Relaxed structures: Cs2LiSbCl6

The Li and Sb atoms of Cs2LiSbCl6 were arranged in different patterns on the sites that they share. All patterns used one cell of 20 atoms with 4 of these sites, and the atoms and the lattice relaxed.

Cs2LiSbCl6 (I4/mmm), relaxed in PBEsol (VASP):
{"group": "I4/mmm", "cell": {"a": 7.354, "c": 10.398}, "sites": [["Cl", "4e", 0, 0, 0.2535], ["Cl", "8h", 0.2465, 0.2465, 0.5], ["Cs", "4d", 0, 0.5, 0.25], ["Li", "2b", 0, 0, 0.5], ["Sb", "2a", 0, 0, 0]]}

Cs2LiSbCl6 (P4/mmm), P4/mmm order with 67% unlike pairs, relaxed in PBEsol (VASP):
{"group": "P4/mmm", "cell": {"a": 7.356, "c": 5.29}, "sites": [["Cl", "1b", 0, 0, 0.5], ["Cl", "1d", 0.5, 0.5, 0.5], ["Cl", "4j", 0.2503, 0.2503, 0], ["Cs", "2e", 0, 0.5, 0.5], ["Li", "1a", 0, 0, 0], ["Sb", "1c", 0.5, 0.5, 0]]}

Cs2LiSbCl6 (P4/mmm), P4/mmm order with 33% unlike pairs, relaxed in PBEsol (VASP):
{"group": "P4/mmm", "cell": {"a": 5.242, "c": 10.792}, "sites": [["Cl", "2e", 0, 0.5, 0.5], ["Cl", "2f", 0, 0.5, 0], ["Cl", "2g", 0, 0, 0.2381], ["Cs", "2h", 0.5, 0.5, 0.2983], ["Li", "1b", 0, 0, 0.5], ["Sb", "1a", 0, 0, 0]]}
